Relaxed structures: VNbS2Se2

In VNbS2Se2 at 1.5 GPa, every V atom was replaced by Ti or Sn. Each began in the structure of VNbS2Se2, and the atoms and the lattice relaxed at 1.5 GPa within its symmetry.

VNbS2Se2 (P-6m2), at 1.5 GPa, spin-polarized, relaxed in PBE+D3(BJ) (VASP):
{"group": "P-6m2", "cell": {"a": 3.279, "c": 11.863}, "sites": [["Nb", "1a", 0, 0, 0], ["S", "2h", "1/3", "2/3", 0.132], ["Se", "2g", 0, 0, 0.3659], ["V", "1d", "1/3", "2/3", 0.5]]}

TiNbS2Se2 (P-6m2), at 1.5 GPa, relaxed in PBE+D3(BJ) (VASP):
{"group": "P-6m2", "cell": {"a": 3.348, "c": 11.907}, "sites": [["Nb", "1a", 0, 0, 0], ["S", "2h", "1/3", "2/3", 0.1295], ["Se", "2g", 0, 0, 0.3629], ["Ti", "1d", "1/3", "2/3", 0.5]]}

SnNbS2Se2 (P-6m2), at 1.5 GPa, relaxed in PBE+D3(BJ) (VASP):
{"group": "P-6m2", "cell": {"a": 3.482, "c": 11.719}, "sites": [["Nb", "1a", 0, 0, 0], ["S", "2h", "1/3", "2/3", 0.1272], ["Se", "2g", 0, 0, 0.346], ["Sn", "1d", "1/3", "2/3", 0.5]]}
